Relaxed structures: Sc4AgAl3

One point defect at a time was put into Sc4AgAl3: Sc-on-Al antisite (site 1 of 2); Al-on-Sc antisite (next to 4 Ag and 4 Al); Al-on-Sc antisite (next to 8 Al). The perfect cell has 32 atoms. Its lattice was held, and the atoms relaxed.

A neutral Sc-on-Al antisite (site 1 of 2) in Sc4AgAl3 (Pmmm), 32-atom cell, relaxed in r2SCAN:
{"group": "Fmmm", "cell": {"a": 9.568, "b": 13.614, "c": 19.176}, "sites": [["Ag", "8c", 0, 0.25, 0.25], ["Ag", "8i", 0, 0, 0.2503], ["Al", "4b", 0, 0, 0.5], ["Al", "8h", 0, 0.238, 0], ["Al", "16j", 0.25, 0.25, 0.1259], ["Al", "16n", 0.2421, 0, 0.1202], ["Sc", "4a", 0, 0, 0], ["Sc", "16k", 0.25, 0.1232, 0.25], ["Sc", "16m", 0, 0.1241, 0.3758], ["Sc", "16m", 0, 0.1273, 0.128], ["Sc", "16o", 0.2407, 0.1288, 0.5]]}

A neutral Sc-on-Al antisite (site 1 of 2) in Sc4AgAl3 (Pmmm), 32-atom cell, relaxed in PBEsol:
{"group": "Fmmm", "cell": {"a": 9.486, "b": 13.507, "c": 19.009}, "sites": [["Ag", "8c", 0, 0.25, 0.25], ["Ag", "8i", 0, 0, 0.2507], ["Al", "4b", 0, 0, 0.5], ["Al", "8h", 0, 0.239, 0], ["Al", "16j", 0.25, 0.25, 0.126], ["Al", "16n", 0.2431, 0, 0.1204], ["Sc", "4a", 0, 0, 0], ["Sc", "16k", 0.25, 0.1232, 0.25], ["Sc", "16m", 0, 0.1243, 0.3759], ["Sc", "16m", 0, 0.1267, 0.1277], ["Sc", "16o", 0.2416, 0.1285, 0.5]]}

A neutral Al-on-Sc antisite (next to 4 Ag and 4 Al) in Sc4AgAl3 (Pmmm), 32-atom cell, relaxed in r2SCAN:
{"group": "Fmmm", "cell": {"a": 9.568, "b": 13.614, "c": 19.176}, "sites": [["Ag", "16o", 0.224, 0.1243, 0], ["Al", "4a", 0, 0, 0], ["Al", "16k", 0.25, 0.1204, 0.25], ["Al", "16m", 0, 0.1181, 0.3697], ["Al", "16m", 0, 0.1264, 0.117], ["Sc", "4b", 0, 0, 0.5], ["Sc", "8c", 0, 0.25, 0.25], ["Sc", "8h", 0, 0.2362, 0.5], ["Sc", "8i", 0, 0, 0.2425], ["Sc", "16j", 0.25, 0.25, 0.1276], ["Sc", "16n", 0.2441, 0, 0.1213]]}

A neutral Al-on-Sc antisite (next to 4 Ag and 4 Al) in Sc4AgAl3 (Pmmm), 32-atom cell, relaxed in PBEsol:
{"group": "Fmmm", "cell": {"a": 9.486, "b": 13.507, "c": 19.009}, "sites": [["Ag", "16o", 0.2278, 0.1238, 0], ["Al", "4a", 0, 0, 0], ["Al", "16k", 0.25, 0.1213, 0.25], ["Al", "16m", 0, 0.1192, 0.3705], ["Al", "16m", 0, 0.1263, 0.1183], ["Sc", "4b", 0, 0, 0.5], ["Sc", "8c", 0, 0.25, 0.25], ["Sc", "8h", 0, 0.2386, 0.5], ["Sc", "8i", 0, 0, 0.2436], ["Sc", "16j", 0.25, 0.25, 0.1273], ["Sc", "16n", 0.2444, 0, 0.122]]}

A neutral Al-on-Sc antisite (next to 8 Al) in Sc4AgAl3 (Pmmm), 32-atom cell, relaxed in r2SCAN:
{"group": "Fmmm", "cell": {"a": 9.568, "b": 13.614, "c": 19.176}, "sites": [["Ag", "16k", 0.25, 0.1267, 0.25], ["Al", "4a", 0, 0, 0], ["Al", "16m", 0, 0.1216, 0.3732], ["Al", "16m", 0, 0.1245, 0.1191], ["Al", "16o", 0.2372, 0.1219, 0], ["Sc", "4b", 0, 0, 0.5], ["Sc", "8c", 0, 0.25, 0.25], ["Sc", "8h", 0, 0.2432, 0.5], ["Sc", "8i", 0, 0, 0.2468], ["Sc", "16j", 0.25, 0.25, 0.1232], ["Sc", "16n", 0.2438, 0, 0.1231]]}

A neutral Al-on-Sc antisite (next to 8 Al) in Sc4AgAl3 (Pmmm), 32-atom cell, relaxed in PBEsol:
{"group": "Fmmm", "cell": {"a": 9.486, "b": 13.507, "c": 19.009}, "sites": [["Ag", "16k", 0.25, 0.1259, 0.25], ["Al", "4a", 0, 0, 0], ["Al", "16m", 0, 0.1222, 0.374], ["Al", "16m", 0, 0.1248, 0.1207], ["Al", "16o", 0.2412, 0.1231, 0], ["Sc", "4b", 0, 0, 0.5], ["Sc", "8c", 0, 0.25, 0.25], ["Sc", "8h", 0, 0.2464, 0.5], ["Sc", "8i", 0, 0, 0.2479], ["Sc", "16j", 0.25, 0.25, 0.1238], ["Sc", "16n", 0.2433, 0, 0.1226]]}
